Relaxed structures: GeBi2Te4

In GeBi2Te4, every Bi atom was replaced by Sc, Ga or Sb. Each began in the structure of GeBi2Te4, and the atoms and the lattice relaxed within its symmetry.

GeBi2Te4 (R3m), relaxed in rVV10 (our DFT code):
{"group": "R3m", "cell": {"a": 4.423, "c": 42.328}, "sites": [["Bi", "3a", 0, 0, 0.4294], ["Bi", "3a", 0, 0, 0.9968], ["Ge", "3a", 0, 0, 0.5684], ["Te", "3a", 0, 0, 0.1374], ["Te", "3a", 0, 0, 0.2875], ["Te", "3a", 0, 0, 0.7116], ["Te", "3a", 0, 0, 0.8689]]}

GeBi2Te4 (R3m), relaxed in optB88-vdW (CP2K):
{"group": "R3m", "cell": {"a": 4.43, "c": 42.888}, "sites": [["Bi", "3a", 0, 0, 0.4288], ["Bi", "3a", 0, 0, 0.997], ["Ge", "3a", 0, 0, 0.5686], ["Te", "3a", 0, 0, 0.1365], ["Te", "3a", 0, 0, 0.2883], ["Te", "3a", 0, 0, 0.7115], ["Te", "3a", 0, 0, 0.8693]]}

GeSc2Te4 (R3m), relaxed in rVV10 (our DFT code):
{"group": "R3m", "cell": {"a": 4.14, "c": 42.804}, "sites": [["Ge", "3a", 0, 0, 0.4305], ["Sc", "3a", 0, 0, 0.5761], ["Sc", "3a", 0, 0, 0.9982], ["Te", "3a", 0, 0, 0.1321], ["Te", "3a", 0, 0, 0.2877], ["Te", "3a", 0, 0, 0.7025], ["Te", "3a", 0, 0, 0.8728]]}

GeSc2Te4 (R3m), relaxed in optB88-vdW (CP2K):
{"group": "R3m", "cell": {"a": 4.129, "c": 43.3}, "sites": [["Ge", "3a", 0, 0, 0.4303], ["Sc", "3a", 0, 0, 0.5768], ["Sc", "3a", 0, 0, 0.9977], ["Te", "3a", 0, 0, 0.1321], ["Te", "3a", 0, 0, 0.2878], ["Te", "3a", 0, 0, 0.7011], ["Te", "3a", 0, 0, 0.8742]]}

GeGa2Te4 (R3m), relaxed in rVV10 (our DFT code):
{"group": "R3m", "cell": {"a": 4.146, "c": 40.257}, "sites": [["Ga", "3a", 0, 0, 0.0001], ["Ga", "3a", 0, 0, 0.5738], ["Ge", "3a", 0, 0, 0.4275], ["Te", "3a", 0, 0, 0.1317], ["Te", "3a", 0, 0, 0.2897], ["Te", "3a", 0, 0, 0.7051], ["Te", "3a", 0, 0, 0.8721]]}

GeGa2Te4 (R3m), relaxed in r2SCAN+rVV10 (VASP):
{"group": "R3m", "cell": {"a": 4.037, "c": 40.222}, "sites": [["Ga", "3a", 0, 0, 0.4241], ["Ga", "3a", 0, 0, 0.9998], ["Ge", "3a", 0, 0, 0.5755], ["Te", "3a", 0, 0, 0.1248], ["Te", "3a", 0, 0, 0.2953], ["Te", "3a", 0, 0, 0.7088], ["Te", "3a", 0, 0, 0.8718]]}

GeSb2Te4 (R3m), relaxed in rVV10 (our DFT code):
{"group": "R3m", "cell": {"a": 4.355, "c": 41.888}, "sites": [["Ge", "3a", 0, 0, 0.4309], ["Sb", "3a", 0, 0, 0.0023], ["Sb", "3a", 0, 0, 0.5718], ["Te", "3a", 0, 0, 0.1315], ["Te", "3a", 0, 0, 0.2884], ["Te", "3a", 0, 0, 0.711], ["Te", "3a", 0, 0, 0.8642]]}

GeSb2Te4 (R3m), relaxed in optB88-vdW (CP2K):
{"group": "R3m", "cell": {"a": 4.36, "c": 42.377}, "sites": [["Ge", "3a", 0, 0, 0.4307], ["Sb", "3a", 0, 0, 0.0021], ["Sb", "3a", 0, 0, 0.5723], ["Te", "3a", 0, 0, 0.1311], ["Te", "3a", 0, 0, 0.2885], ["Te", "3a", 0, 0, 0.7104], ["Te", "3a", 0, 0, 0.8649]]}
